Relaxed structures: CeNbO4

In CeNbO4, every Nb atom was replaced by V, Ta or W. Each began in the structure of CeNbO4, and the atoms and the lattice relaxed within its symmetry.

CeNbO4 (C2/c), spin-polarized, relaxed in PBEsol:
{"group": "C2/c", "cell": {"a": 7.034, "b": 11.187, "c": 5.111, "beta": 129.59}, "sites": [["Ce", "4e", 0, 0.132, 0.75], ["Nb", "4e", 0, 0.4037, 0.25], ["O", "8f", 0.145, 0.2922, 0.1495], ["O", "8f", 0.2374, 0.4698, 0.7094]]}

CeVO4 (I41/a), spin-polarized, unstable to distortion according to a learned potential, relaxed in PBEsol:
{"group": "I4_1/a", "origin": 2, "cell": {"a": 5.113, "c": 11.414}, "sites": [["Ce", "4a", 0, 0.25, 0.125], ["O", "16f", 0.1442, 0.498, 0.2953], ["V", "4b", 0, 0.25, 0.625]]}

CeVO4 (C2/c), held on the lattice of CeNbO4, spin-polarized, relaxed in PBEsol:
{"group": "C2/c", "cell": {"a": 7.034, "b": 11.187, "c": 5.111, "beta": 129.58}, "sites": [["Ce", "4e", 0, 0.1272, 0.75], ["O", "8f", 0.1349, 0.2931, 0.1295], ["O", "8f", 0.2445, 0.4561, 0.6197], ["V", "4e", 0, 0.3826, 0.25]]}
